Sc4InAl2N7 (Cm)

The starting structure is that of ScN (Fm-3m), with 2/7 of the Sc replaced by Al and 1/7 of the Sc replaced by In in one ordered arrangement.

We optimised the atoms and lattice with plane-wave PBE in VASP, keeping the symmetry. We then ran SCAN (VASP) on the result. For comparison we relaxed it with the machine-learned potential PET-OMAD-S.

Computing times, on virtual CPUs of a shared server
Method | k-points | One run
PBE (VASP) | 8×8×4 | 4.7 min on 4 CPUs
SCAN (VASP) | 8×8×4 | 4.4 min on 8 CPUs
PET-OMAD-S | n/a | under 1 s on 1 CPU
One run is the wall time to compute the 14-atom cell from scratch, at fixed geometry with those k-points, plus any analysis of its bands, orbitals and charges, which differs between methods.

Monoclinic, Cm (No. 8), with a = 13.671 Å, b = 3.135 Å, c = 7.710 Å, β = 112.4°
N 2a (0.8496, 0, 0.062), 2a (0.1521, 0, 0.940), 2a (0.4256, 0, 0.785), 2a (0.7235, 0, 0.672), 2a (0.9968, 0, 0.502), 2a (0.2823, 0, 0.339), 2a (0.5732, 0, 0.201)
Al 2a (0.2858, 0, 0.864), 2a (0.7147, 0, 0.134)
Sc 2a (0.9999, 0, 0.999), 2a (0.5754, 0, 0.721), 2a (0.8548, 0, 0.572), 2a (0.4232, 0, 0.279)
In 2a (0.1430, 0, 0.428)

Sc has 6 N at 2.15 to 2.35 Å; Al has 6 N at 2.10 to 2.22 Å; In has 6 N at 2.26 to 2.37 Å.

Property | Method and value
Band gap (eV) | PBE gives 0.96, SCAN gives 1.35
Formation energy (eV/atom) | PBE gives −1.303, PET-OMAD-S gives −1.485
Volume per atom (Å³) | PBE gives 10.91, PET-OMAD-S gives 10.56
Bulk modulus (GPa) | PET-OMAD-S gives 205
Harmonic-mean electron mass (m_e) | PBE gives 0.472
Harmonic-mean hole mass (m_e) | PBE gives 0.52

In PBE the gap is indirect; the valence edge is mainly N p; the conduction edge is mainly Sc d.

At 0 K, PET-OMAD-S finds no imaginary vibration in a supercell of 28 atoms.